Relaxed structures from a DFT study of Zn on Zr's site in HfZrO4 (Cmmm)

They can include metastable forms and reference structures, such as a clean host or a free molecule. Learned potentials proposed many of the starting structures, and made any amorphous part.

A periodic cell (Hf12O48ZnZr11, charge +3, net moment 1 μB), relaxed in DD-RSH-CAM:
72
Lattice="6.855 -6.8707 0 -6.855 -6.8707 0 0 0 -9.7154" pbc="T T T"
O 1.327 -10.314 -9.712
O -0.045 -12.425 -8.162
O 0.05 -1.294 -8.15
Zr -0.026 -10.321 -8.121
O -3.486 -9.117 -8.128
O 3.396 -9.079 -8.117
O -0.187 -8.177 -8.134
Zn -2.242 -7.736 -8.135
Zr 3.271 -6.896 -8.108
O 0.038 -5.54 -8.122
O 3.372 -4.853 -8.125
Zr -0.011 -3.431 -8.121
O -4.314 -6.148 -7.879
O -3.731 -5.028 -7.924
O -4.755 -6.485 -6.661
O -1.364 -10.329 -6.509
O 1.314 -10.294 -6.51
O 2.109 -6.94 -6.458
O 4.716 -6.916 -6.537
Hf 6.699 -6.861 -6.516
Hf 0.044 -6.801 -6.457
O 1.288 -3.465 -6.495
Hf 3.373 -3.491 -6.51
O -1.384 -3.425 -6.518
Hf 3.395 -10.149 -6.352
O -2.019 -6.875 -6.42
O -0.013 -12.429 -4.898
Zr -0.044 -10.295 -4.884
O -3.484 -8.95 -4.935
O 0.032 -8.199 -4.884
Zr -3.326 -6.869 -4.936
O 0.026 -5.525 -4.861
O -3.421 -4.752 -4.888
Zr -0.03 -3.42 -4.877
O 0.062 -1.293 -4.923
O 3.418 -8.958 -4.8
Zr 3.501 -6.814 -4.843
O 3.421 -4.762 -4.844
O -1.36 -10.272 -3.251
O 1.301 -10.347 -3.262
Hf -3.467 -10.246 -3.271
Hf -6.751 -6.854 -3.256
O -4.681 -6.853 -3.278
O -2.047 -6.871 -3.33
Hf 0.099 -6.901 -3.284
O 2.135 -6.87 -3.287
O -1.362 -3.429 -3.251
O 1.298 -3.389 -3.265
O 4.795 -6.872 -3.235
Hf -3.47 -3.516 -3.25
Zr -3.21 -6.89 -1.763
O 3.402 -8.978 -1.669
O 0.015 -8.189 -1.656
Zr 3.4 -6.817 -1.697
O 0.002 -5.534 -1.689
O 3.4 -4.764 -1.687
Zr -0.015 -3.422 -1.651
O 0.058 -12.436 -1.587
Zr -0.026 -10.293 -1.638
O -3.487 -8.94 -1.603
O -3.483 -4.804 -1.592
O 0.063 -1.301 -1.593
Hf 3.4 -10.179 -0.14
O -2.075 -6.857 -0.118
O 2.076 -6.924 -0.051
Hf 0.012 -6.792 -0.076
O -1.362 -10.32 -0.028
O 4.656 -6.927 -0.017
Hf 6.57 -6.878 -0.027
O -1.383 -3.453 -0.007
O 1.294 -3.473 -0.032
Hf 3.377 -3.496 -0.024

A periodic cell (Hf12O48ZnZr11, charge +2), relaxed in DD-RSH-CAM:
72
Lattice="6.855 -6.8707 0 -6.855 -6.8707 0 0 0 -9.7154" pbc="T T T"
O -0.083 -12.396 -8.163
Zr -0.038 -10.289 -8.115
O -3.448 -9.135 -8.128
O 3.415 -9.066 -8.112
O -0.192 -8.162 -8.133
Zn -2.468 -7.53 -8.129
Zr 3.309 -6.92 -8.102
O 0.027 -5.538 -8.121
O 3.381 -4.861 -8.125
Zr -0.019 -3.428 -8.116
O 0.049 -1.286 -8.149
O -3.678 -4.867 -7.984
O -4.218 -6.158 -7.936
O -4.741 -6.443 -6.678
O -1.363 -10.334 -6.492
O 1.287 -10.252 -6.492
O 2.121 -6.932 -6.466
O 4.746 -6.899 -6.529
Hf 0.043 -6.822 -6.466
Hf 6.757 -6.824 -6.527
O 1.294 -3.462 -6.498
Hf 3.387 -3.502 -6.509
O -1.369 -3.421 -6.505
Hf 3.386 -10.242 -6.398
O -2 -6.892 -6.376
Zr -3.389 -6.868 -4.968
O -0.005 -12.42 -4.881
Zr -0.04 -10.286 -4.875
O -3.494 -8.966 -4.933
O 0.041 -8.193 -4.873
Zr 3.514 -6.857 -4.855
O 0.042 -5.521 -4.867
O -3.428 -4.765 -4.859
Zr -0.03 -3.414 -4.878
O 0.072 -1.287 -4.931
O 3.412 -8.984 -4.825
O 3.419 -4.786 -4.843
O -2.052 -6.878 -3.358
O 1.306 -10.33 -3.255
Hf -6.766 -6.864 -3.258
O -4.699 -6.876 -3.279
Hf 0.086 -6.881 -3.286
O 2.134 -6.896 -3.287
O 1.3 -3.398 -3.259
Hf 3.39 -3.407 -3.271
O -1.367 -10.277 -3.249
O 4.789 -6.908 -3.228
Hf -3.463 -3.485 -3.236
O -1.358 -3.416 -3.248
Zr -3.209 -6.905 -1.801
O 0.012 -8.186 -1.665
Zr 3.385 -6.871 -1.681
O 0.009 -5.531 -1.681
O 3.395 -4.793 -1.684
O 0.055 -12.433 -1.597
Zr -0.028 -10.286 -1.64
O -3.484 -8.957 -1.608
O 3.393 -9.018 -1.613
O -3.492 -4.832 -1.602
Zr -0.021 -3.423 -1.642
O 0.062 -1.3 -1.585
O -2.062 -6.864 -0.159
Hf 3.383 -10.295 -0.061
Hf 0.008 -6.813 -0.065
O -1.363 -10.329 -0.038
O 1.3 -10.285 -0.007
O 2.079 -6.921 -0.033
O 4.676 -6.914 -0.023
Hf 6.592 -6.857 -0.017
O -1.377 -3.459 -0.006
O 1.297 -3.468 -0.025
Hf 3.389 -3.509 -0.024

A periodic cell (Hf12O48ZnZr11, charge +1, net moment 1 μB), relaxed in DD-RSH-CAM:
72
Lattice="6.855 -6.8707 0 -6.855 -6.8707 0 0 0 -9.7154" pbc="T T T"
O -1.365 -10.263 -9.688
O 1.325 -10.277 -9.709
Hf 3.426 -10.282 -9.696
O -4.714 -7.399 -9.657
Hf -0.015 -6.864 -9.697
Hf 6.673 -6.889 -9.679
O 2.106 -6.83 -9.709
O 4.71 -6.833 -9.703
O -1.329 -3.416 -9.71
O -4.242 -8.31 -8.881
O 0.033 -12.414 -8.122
Zr 0.014 -10.297 -8.088
O 3.416 -8.921 -8.078
O 0.038 -8.195 -8.084
Zr 3.371 -6.872 -8.055
O 0.002 -5.538 -8.073
O -3.436 -4.658 -8.101
O 3.421 -4.617 -8.105
Zr -0.005 -3.441 -8.086
O -0.059 -1.328 -8.082
Zn -3.019 -6.504 -7.978
O -1.368 -10.282 -6.487
O 1.319 -10.3 -6.463
Hf -6.764 -6.861 -6.471
O -4.754 -6.855 -6.452
O 4.768 -6.806 -6.487
Hf -3.434 -3.443 -6.472
O -1.323 -3.434 -6.465
O 1.369 -3.404 -6.485
O -2.011 -6.914 -6.389
Hf 0.02 -6.877 -6.449
O 2.143 -6.821 -6.436
Hf 3.426 -3.651 -6.306
Zr -3.468 -6.889 -4.956
O -3.427 -9.033 -4.889
O -3.428 -4.772 -4.864
O 0.004 -12.407 -4.832
Zr 0.005 -10.302 -4.841
O 3.447 -9.003 -4.826
O 0.058 -8.207 -4.839
Zr 3.546 -6.966 -4.84
O 0.057 -5.527 -4.843
O 3.446 -4.817 -4.778
Zr -0.006 -3.424 -4.85
O 0.003 -1.316 -4.836
O -2.039 -6.889 -3.269
O -1.327 -10.309 -3.224
O 1.327 -10.327 -3.221
Hf -3.427 -10.244 -3.226
Hf -6.783 -6.863 -3.208
O -4.701 -6.893 -3.207
Hf 0.067 -6.861 -3.247
O 2.14 -6.889 -3.249
O 4.794 -6.879 -3.193
Hf -3.432 -3.499 -3.232
O -1.333 -3.461 -3.235
O 1.336 -3.406 -3.227
Zr -3.209 -6.869 -1.696
Zr 0.01 -10.289 -1.605
O -3.37 -8.985 -1.646
O 3.431 -8.991 -1.635
O 0.02 -8.194 -1.612
Zr 3.386 -6.937 -1.639
O 0.013 -5.543 -1.623
O -3.451 -4.792 -1.574
O 3.425 -4.771 -1.644
Zr -0.013 -3.442 -1.615
O 0.002 -1.324 -1.583
O 0.072 -12.426 -1.547
Hf 3.416 -3.537 -0.134
O -2.07 -6.837 -0.012
O 1.333 -3.48 -0.009

A periodic cell (Hf12O48ZnZr11), relaxed in DD-RSH-CAM:
72
Lattice="6.855 -6.8707 0 -6.855 -6.8707 0 0 0 -9.7154" pbc="T T T"
O 1.31 -10.286 -9.703
Hf 3.416 -10.293 -9.69
O -1.373 -10.242 -9.688
O -4.696 -7.356 -9.693
Hf 0.005 -6.87 -9.711
O 4.768 -6.871 -9.7
O 2.136 -6.839 -9.704
O -1.342 -3.428 -9.708
Hf -0.061 -0.075 -9.682
O -3.993 -8.315 -8.865
O 0.029 -12.428 -8.124
Zr -0.01 -10.313 -8.092
O 3.419 -8.933 -8.073
O 0.025 -8.201 -8.091
Zr 3.417 -6.869 -8.069
O 0.026 -5.546 -8.077
O -3.44 -4.694 -8.105
O 3.419 -4.587 -8.107
Zr -0.006 -3.455 -8.094
O -0.046 -1.352 -8.062
Zn -3.121 -6.635 -8.042
O -1.377 -10.281 -6.485
O 1.308 -10.314 -6.466
Hf -6.777 -6.864 -6.466
Hf -0.001 -6.881 -6.46
O 2.14 -6.833 -6.458
O 4.756 -6.814 -6.477
Hf -3.442 -3.482 -6.485
O -1.333 -3.455 -6.472
O 1.35 -3.413 -6.474
O -4.789 -6.857 -6.377
O -2.026 -6.9 -6.41
Hf 3.408 -3.62 -6.304
O -3.423 -9.03 -4.869
Zr -3.446 -6.89 -4.933
O -3.432 -4.768 -4.854
Zr -0.024 -3.429 -4.851
O -0.017 -12.404 -4.838
Zr -0.007 -10.31 -4.842
O 3.433 -9.007 -4.84
O 0.045 -8.213 -4.843
Zr 3.498 -6.973 -4.841
O 0.043 -5.536 -4.847
O 3.426 -4.819 -4.8
O -0.028 -1.326 -4.835
Hf -3.439 -10.282 -3.207
O -1.335 -10.336 -3.224
O 1.313 -10.321 -3.225
Hf -6.79 -6.864 -3.216
O -4.727 -6.876 -3.223
O -2.052 -6.874 -3.234
Hf 0.04 -6.87 -3.242
O 2.134 -6.884 -3.235
O 4.781 -6.851 -3.208
Hf -3.449 -3.481 -3.225
O -1.352 -3.473 -3.242
O 1.322 -3.419 -3.237
O -3.369 -8.968 -1.697
Zr -0.013 -10.303 -1.601
O 3.428 -8.975 -1.629
O 0.035 -8.21 -1.619
Zr -3.279 -6.863 -1.635
Zr 3.424 -6.894 -1.623
O 0.051 -5.545 -1.638
O -3.48 -4.769 -1.583
O 3.402 -4.731 -1.595
Zr -0.03 -3.456 -1.625
O -0.044 -1.344 -1.625
O 0.079 -12.44 -1.542
O -2.005 -6.76 -0.081
Hf 3.37 -3.393 -0.076
O 1.292 -3.479 -0.024

A periodic cell (Hf12O48ZnZr11, charge -2), relaxed in DD-RSH-CAM:
72
Lattice="6.855 -6.8707 0 -6.855 -6.8707 0 0 0 -9.7154" pbc="T T T"
Hf -3.426 -10.262 -9.694
Hf -3.426 -3.483 -9.693
O -0.01 -12.409 -8.1
Zr 0.002 -10.307 -8.1
O -3.427 -9.015 -8.1
O 3.429 -8.98 -8.1
O 0.013 -8.206 -8.1
Zn -3.44 -6.88 -8.096
Zr 3.429 -6.872 -8.1
O 0.012 -5.538 -8.1
O 3.43 -4.763 -8.1
O -3.426 -4.727 -8.1
Zr 0.001 -3.436 -8.1
O -0.009 -1.335 -8.1
Hf -3.426 -10.263 -6.505
O -1.321 -10.299 -6.478
O 1.324 -10.315 -6.478
Hf -6.806 -6.871 -6.482
Hf -0.047 -6.871 -6.482
O 2.103 -6.871 -6.48
O 4.756 -6.872 -6.48
Hf -3.426 -3.483 -6.505
O -1.321 -3.445 -6.478
O 1.324 -3.429 -6.478
O -4.8 -6.872 -6.412
O -2.05 -6.873 -6.405
O -0.019 -12.406 -4.855
Zr 0.002 -10.307 -4.861
O -3.427 -8.993 -4.853
O 3.429 -8.979 -4.86
O 0.024 -8.209 -4.854
Zr -3.425 -6.873 -4.916
Zr 3.43 -6.873 -4.87
O 0.023 -5.535 -4.854
O -3.426 -4.752 -4.853
O 3.43 -4.764 -4.861
Zr 0.002 -3.436 -4.861
O -0.019 -1.338 -4.854
O -1.326 -10.301 -3.242
O 1.329 -10.314 -3.242
Hf 3.429 -10.289 -3.242
Hf -6.834 -6.872 -3.242
O -4.772 -6.872 -3.242
O -2.079 -6.872 -3.242
Hf -0.017 -6.872 -3.241
O 2.099 -6.871 -3.242
O 4.76 -6.872 -3.242
Hf 3.429 -3.455 -3.241
O -1.326 -3.442 -3.242
O 1.329 -3.431 -3.242
O -0.019 -12.406 -1.63
Zr 0.002 -10.306 -1.623
O -3.426 -8.993 -1.632
O 3.429 -8.979 -1.624
O 0.024 -8.209 -1.631
Zr -3.425 -6.872 -1.567
Zr 3.429 -6.873 -1.614
O 0.023 -5.535 -1.63
O -3.426 -4.751 -1.631
O 3.429 -4.764 -1.624
Zr 0.002 -3.437 -1.623
O -0.019 -1.338 -1.63
O -4.8 -6.873 -0.073
O -2.05 -6.873 -0.079
O -1.321 -10.299 -0.006
O 1.324 -10.315 -0.006
Hf -6.806 -6.871 -0.003
Hf -0.048 -6.872 -0.002
O 2.103 -6.872 -0.004
O 4.756 -6.872 -0.004
O -1.321 -3.445 -0.006
O 1.324 -3.429 -0.006

A periodic cell (Hf12O48ZnZr11, charge -1, net moment 1 μB), relaxed in DD-RSH-CAM:
72
Lattice="6.855 -6.8707 0 -6.855 -6.8707 0 0 0 -9.7154" pbc="T T T"
Hf -3.431 -10.256 -9.69
Hf -6.8 -6.872 -9.711
O 4.757 -6.872 -9.699
Hf -3.431 -3.489 -9.689
O -0.017 -12.415 -8.079
Zr 0.007 -10.301 -8.1
O -3.431 -9.006 -8.09
O 3.415 -8.976 -8.101
O 0.02 -8.204 -8.102
Zn -3.306 -6.877 -8.144
Zr 3.352 -6.873 -8.128
O 0.02 -5.541 -8.102
O 3.415 -4.768 -8.101
O -3.432 -4.738 -8.089
Zr 0.007 -3.443 -8.099
O -0.017 -1.329 -8.079
Hf -3.424 -10.271 -6.507
O -1.323 -10.307 -6.476
O 1.327 -10.307 -6.479
O -4.792 -6.873 -6.492
Hf -0.045 -6.872 -6.487
O 2.085 -6.872 -6.474
O 4.703 -6.872 -6.484
Hf 6.696 -6.872 -6.49
Hf -3.424 -3.475 -6.507
O -1.323 -3.437 -6.476
O 1.327 -3.437 -6.48
O -2.059 -6.873 -6.41
O 0.001 -12.418 -4.887
Zr 0.011 -10.301 -4.865
O -3.45 -8.963 -4.869
O 3.424 -8.98 -4.857
O -3.45 -4.782 -4.869
O 3.424 -4.764 -4.857
Zr 0.01 -3.443 -4.865
O 0.001 -1.327 -4.887
O 0.02 -8.203 -4.85
Zr -3.276 -6.873 -4.799
Zr 3.383 -6.873 -4.848
O 0.02 -5.541 -4.85
O -1.33 -10.3 -3.253
Hf -6.802 -6.872 -3.255
O 4.774 -6.872 -3.264
O -1.33 -3.444 -3.253
O 1.326 -10.318 -3.24
Hf 3.424 -10.289 -3.236
O -4.739 -6.872 -3.245
O -2.053 -6.873 -3.218
Hf 0.039 -6.872 -3.229
O 2.112 -6.872 -3.223
Hf 3.424 -3.456 -3.236
O 1.326 -3.427 -3.24
O -0.016 -12.417 -1.635
Zr -0.009 -10.312 -1.623
O -3.422 -8.987 -1.629
O 3.44 -8.983 -1.628
O 0.027 -8.209 -1.631
Zr 3.491 -6.873 -1.613
O 0.027 -5.535 -1.631
O -3.422 -4.757 -1.629
O 3.44 -4.762 -1.628
Zr -0.009 -3.433 -1.623
O -0.017 -1.328 -1.635
Zr -3.453 -6.872 -1.526
O -4.797 -6.873 -0.055
O -2.039 -6.873 -0.078
O -1.324 -10.302 -0.001
O 1.321 -10.322 -0.01
Hf -0.036 -6.872 -0.009
O 2.105 -6.872 -0.033
O -1.324 -3.442 -0.001
O 1.321 -3.422 -0.01

A periodic cell (Hf12O48ZnZr11, charge +1, net moment 1 μB), relaxed in HSE06:
72
Lattice="6.855 -6.8707 0 -6.855 -6.8707 0 0 0 -9.7154" pbc="T T T"
O -1.335 -10.325 -9.709
O -2.077 -6.896 -9.713
Hf -0.019 -6.879 -9.694
O 2.1 -6.913 -9.71
O 4.713 -6.911 -9.702
Hf 6.678 -6.858 -9.678
O -4.721 -6.325 -9.656
O -1.371 -3.485 -9.685
O 1.327 -3.472 -9.712
Hf 3.423 -3.457 -9.693
O -4.229 -5.411 -8.86
O -0.066 -12.412 -8.083
Zr -0.003 -10.304 -8.085
O -3.447 -9.07 -8.103
O 3.421 -9.113 -8.107
O 0.004 -8.207 -8.072
Zr 3.37 -6.876 -8.053
O 0.051 -5.547 -8.084
O 3.417 -4.818 -8.077
Zr 0.014 -3.448 -8.089
O 0.042 -1.333 -8.124
Zn -3.024 -7.217 -7.973
Hf -3.436 -10.293 -6.475
O -1.33 -10.305 -6.467
O 1.374 -10.346 -6.485
Hf -6.76 -6.882 -6.475
O -4.75 -6.88 -6.471
Hf 0.025 -6.865 -6.45
O 4.78 -6.94 -6.492
O -1.374 -3.469 -6.49
O 1.321 -3.442 -6.46
O 2.142 -6.922 -6.43
O -2.005 -6.811 -6.391
Hf 3.425 -10.094 -6.311
Zr -3.469 -6.848 -4.958
Zr -0.008 -10.321 -4.854
O -3.429 -8.963 -4.865
O -3.429 -4.709 -4.888
O 0.002 -12.427 -4.836
O 3.447 -8.924 -4.781
O 0.055 -8.22 -4.845
Zr 3.554 -6.774 -4.845
O 0.061 -5.534 -4.836
O 3.448 -4.738 -4.826
Zr 0 -3.442 -4.841
O 0.011 -1.338 -4.834
O -2.033 -6.855 -3.278
O 2.14 -6.858 -3.254
O -1.339 -10.283 -3.236
O 1.337 -10.332 -3.229
Hf -3.436 -10.241 -3.232
Hf -6.779 -6.885 -3.207
Hf 0.069 -6.885 -3.247
O 4.802 -6.868 -3.19
O -4.703 -6.846 -3.208
Hf -3.431 -3.495 -3.222
O -1.334 -3.428 -3.224
O 1.33 -3.421 -3.221
Zr -3.207 -6.871 -1.697
O 0.006 -12.418 -1.582
Zr -0.015 -10.304 -1.615
O 3.424 -8.97 -1.642
O -3.458 -8.943 -1.573
O 0.005 -8.202 -1.621
Zr 3.386 -6.808 -1.637
O 0.016 -5.55 -1.613
O -3.372 -4.761 -1.646
O 3.433 -4.752 -1.636
Zr 0.005 -3.455 -1.605
O 0.078 -1.322 -1.544
Hf 3.417 -10.212 -0.126
O 1.335 -10.26 -0.009

A periodic cell (Hf12O48ZnZr11, charge +1, net moment 1 μB), relaxed in DD-RSH-CAM:
72
Lattice="6.855 -6.8707 0 -6.855 -6.8707 0 0 0 -9.7154" pbc="T T T"
O -1.33 -10.327 -9.71
Hf -0.015 -6.877 -9.7
O 2.105 -6.911 -9.71
O 4.709 -6.906 -9.705
Hf 6.675 -6.854 -9.681
O -4.713 -6.342 -9.655
O -1.366 -3.478 -9.687
O 1.32 -3.468 -9.708
Hf 3.423 -3.457 -9.699
O -4.244 -5.428 -8.879
O -0.063 -12.414 -8.083
Zr -0.001 -10.303 -8.088
O -3.436 -9.09 -8.101
O 3.42 -9.122 -8.102
O 0.001 -8.202 -8.073
Zr 3.374 -6.869 -8.059
O 0.044 -5.548 -8.085
O 3.416 -4.819 -8.08
Zr 0.008 -3.443 -8.084
O 0.029 -1.327 -8.124
Zn -3.008 -7.243 -7.983
O -1.32 -10.304 -6.465
O 1.367 -10.333 -6.482
Hf -6.762 -6.882 -6.471
O 4.765 -6.931 -6.488
O -1.371 -3.46 -6.486
O 1.319 -3.442 -6.461
Hf 3.421 -3.428 -6.473
O -4.753 -6.887 -6.45
Hf 0.023 -6.862 -6.447
O 2.147 -6.918 -6.437
O -2.007 -6.829 -6.39
Hf 3.427 -10.093 -6.302
Zr -3.467 -6.849 -4.958
O -3.425 -8.97 -4.864
O -3.426 -4.71 -4.89
O 0.001 -12.426 -4.836
Zr -0.003 -10.322 -4.844
O 3.445 -8.921 -4.78
O 0.056 -8.215 -4.843
Zr 3.546 -6.776 -4.836
O 0.061 -5.534 -4.836
O 3.447 -4.738 -4.826
Zr -0.002 -3.435 -4.841
O 0.008 -1.333 -4.832
O -2.036 -6.854 -3.269
O -1.336 -10.282 -3.234
O 1.339 -10.331 -3.225
Hf -3.433 -10.243 -3.23
Hf -6.778 -6.88 -3.207
Hf 0.067 -6.882 -3.245
O 2.139 -6.854 -3.249
O 4.795 -6.863 -3.191
O -4.698 -6.849 -3.21
Hf -3.426 -3.497 -3.233
O -1.329 -3.431 -3.223
O 1.328 -3.42 -3.224
Zr -3.212 -6.869 -1.698
O -0.002 -12.417 -1.583
Zr -0.012 -10.302 -1.617
O 3.424 -8.976 -1.643
O -3.45 -8.946 -1.576
O 0.01 -8.2 -1.624
Zr 3.386 -6.809 -1.64
O 0.022 -5.546 -1.614
O -3.372 -4.753 -1.646
O 3.429 -4.754 -1.635
Zr 0.007 -3.449 -1.608
O 0.068 -1.316 -1.545
Hf 3.416 -10.208 -0.125
O 1.333 -10.26 -0.011
O -2.071 -6.902 -0.012
